Hexagonal TiTa8AlC6 from first principles

The starting structure is that of Ta4AlC3 (P6_3/mmc), with 1/2 of the Al replaced by Ti in one ordered arrangement.

Method
VASP relaxed the cell in PBEsol, with PBE PAW potentials (C, Al, Ti_sv, Ta_pv), a 520 eV cutoff, Gaussian smearing of 0.1 eV. A copy was also relaxed with the machine-learned potential MACE-MPA-0.

Computing times, on virtual CPUs of a shared server
Method | k-points | One run
PBEsol (VASP) | 11×11×1 | 4 min on 16 CPUs
MACE-MPA-0 | n/a | under 1 s on 1 CPU
One run is the wall time to compute the 16-atom cell from scratch, at fixed geometry with those k-points, plus any analysis of its bands, orbitals and charges, which differs between methods.

The density of states is a broadened average over interpolated bands, and can be 20% or more from the value at the Fermi level itself. The formation energy's elemental references include diamond-cubic C. The spins were started parallel, and another order may lie lower.

Structure
The crystal is hexagonal (P-6m2). Its primitive cell in POSCAR format:
TiTa8AlC6
1.0
1.5516 -2.6875 0
1.5516 2.6875 0
0 0 24.5108
C Al Ti Ta
6 1 1 8
Direct
0.6667 0.3333 0.1469
0.3333 0.6667 0.64
0.3333 0.6667 0.36
0 0 0.7462
0.6667 0.3333 0.8531
0 0 0.2538
0.6667 0.3333 0.5
0.3333 0.6667 0
0 0 0.0978
0 0 0.5911
0 0 0.4089
0 0 0.9022
0.3333 0.6667 0.1996
0.6667 0.3333 0.6923
0.6667 0.3333 0.3077
0.3333 0.6667 0.8004

Properties
Property | PBEsol | MACE-MPA-0
Formation energy (eV/atom) | −0.590 | −0.578
Spin moment per atom (μB) | 0.03 | n/a
Volume per atom (Å³) | 12.78 | 12.86
Bulk modulus (GPa) | n/a | 266
Density of states within 0.4 eV of E_F (states/eV per atom) | 0.45 | n/a

It has no band gap in PBEsol, and the states at the Fermi level are mainly Ta d and Ti d.

Stability
At 0 K, MACE-MPA-0 finds no imaginary vibration in a supercell of 64 atoms.